Orthorhombic CsAg2IBrCl from first principles

This crystal was modelled from CsCu2Br3 (Cmcm) by replacing Cu by Ag, then replacing 66.7% of the Br by Cl in an ordered pattern, then making a 1 + 1 superlattice of Cl and I (010) planes (on the ordered crystal's own axes).

The geometry is from r2SCAN (VASP, 450 eV cutoff) under symmetry constraints. Single-point runs followed with the hybrid HSE06 (Quantum ESPRESSO). Values from PBEsol (VASP) follow a separate relaxation.

Computing times, on virtual CPUs of a shared Intel Xeon server
Method | k-points | One run
r2SCAN (VASP) | 4×3×3 | not given
r2SCAN (GPAW) | 4×3×3 | 6.9 min on 8 CPUs
PBEsol (VASP) | 4×3×3 | not given
MS2 (GPAW) | 4×3×3 | 10 min on 8 CPUs
HSE06 (Quantum ESPRESSO) | 2×2×2 | not given
One run is the wall time to compute the 12-atom cell from scratch, at fixed geometry with those k-points, plus any analysis of its bands, orbitals and charges, which differs between methods.

Spin-orbit coupling is left out of the properties listed below, though the crystal holds I. The formation energy's elemental references include the Br2 molecule and the I2 molecule.

The crystal is orthorhombic (Amm2). Its primitive cell in extended XYZ format, in Å:
12
Lattice="-5.8414 0 0 0 -5.3831 -6.9303 0 -5.3831 6.9303" pbc="T T T"
Ag -5.837 -1.948 -0.093
Ag -2.925 -8.818 -0.093
Ag -5.837 -8.818 -0.093
Ag -2.925 -1.948 -0.093
Br -4.381 -5.383 5.36
Br -1.46 -5.383 -5.563
I -4.381 -3.206 1.89
I -4.381 -7.56 1.89
Cl -1.46 -7.687 -1.869
Cl -1.46 -3.08 -1.869
Cs -4.381 -5.383 -2.655
Cs -1.46 -5.383 3.187

At 0 K, the machine-learned potential SevenNet-l3i5 finds no imaginary vibration in a supercell of 24 atoms.

Property | r2SCAN | HSE06 | PBEsol
Band gap (eV) | 2.66 | 3.32 | 2.15
Formation energy (eV/atom) | −1.054 | n/a | −0.901
Volume per atom (Å³) | 36.32 | n/a | 34.38
Harmonic-mean electron mass (m_e) | 0.380 | n/a | 0.328

In r2SCAN the gap is direct; the valence edge is mainly Ag d, I p and Br p. The machine-learned potential SevenNet-l3i5 disagrees on the volume per atom, giving 39.19 Å³.